Relaxed structures: GaAl2NAs2

One point defect at a time was put into GaAl2NAs2: Ga vacancy; Al-on-Ga antisite. The perfect cell has 30 atoms. Its lattice was held, and the atoms relaxed.

A neutral Ga vacancy in GaAl2NAs2 (Imm2), 30-atom cell, relaxed in PBE (VASP):
29
Lattice="-5.6879 -5.6762 -2.6096 -5.6879 5.6762 -2.6096 7.5838 0 -5.2192" pbc="T T T"
Al -2.025 -1.46 -7.711
Al 1.856 -1.837 -7.616
Al -1.896 1.572 -7.502
As 1.902 4.691 -6.852
As -1.914 -3.716 -6.659
N -8.996 0.029 -6.691
N 1.805 -0.207 -6.602
N -5.65 0.021 -6.534
N -1.889 -0.013 -6.493
As -1.86 3.8 -6.525
As 1.896 -4.145 -6.416
Ga 3.725 -0.023 -5.562
Ga -7.463 -0.036 -5.533
Ga -3.802 -0.008 -5.468
Ga -0.048 -0.04 -5.488
Al 0.141 4.194 -5.085
Al -3.694 -4.135 -5.019
Al -0.053 -4.066 -4.964
Al -3.719 4.168 -4.966
As -3.807 -1.953 -3.921
As -7.619 -1.912 -3.921
As -7.63 1.866 -3.87
As -3.796 1.938 -3.912
As 0.056 1.899 -3.944
As -0.003 -1.848 -3.829
Al -5.708 1.164 -2.638
Al -1.923 1.537 -2.384
Al -1.952 -1.557 -2.331
N -2.315 0.003 -1.484

A neutral Al-on-Ga antisite in GaAl2NAs2 (Imm2), 30-atom cell, relaxed in PBE (VASP):
30
Lattice="-5.6879 -5.6762 -2.6096 -5.6879 5.6762 -2.6096 7.5838 0 -5.2192" pbc="T T T"
Al -1.919 -1.57 -7.65
Al 1.897 -1.583 -7.615
Al -1.919 1.57 -7.65
Al 1.897 1.583 -7.615
As 1.896 -3.837 -6.573
N -5.682 0 -6.589
N -1.904 0 -6.591
N 1.894 0 -6.579
As 1.896 3.837 -6.573
As -1.902 -3.792 -6.517
As -1.902 3.792 -6.517
Ga -7.518 0 -5.485
Ga -3.777 0 -5.505
Ga -0.018 0 -5.507
Ga 3.736 0 -5.483
Al -3.811 -4.107 -5.02
Al 0.019 -4.112 -5.048
Al -3.811 4.107 -5.02
Al 0.019 4.112 -5.048
As -7.583 -1.887 -3.91
As -3.789 -1.874 -3.906
As 0.001 -1.898 -3.937
As -7.583 1.887 -3.91
As -3.789 1.874 -3.906
As 0.001 1.898 -3.937
Al -1.875 -1.565 -2.417
Al -1.875 1.565 -2.417
N -1.768 0 -1.361
N 1.769 0 -1.363
Al 0.002 0 -0.407
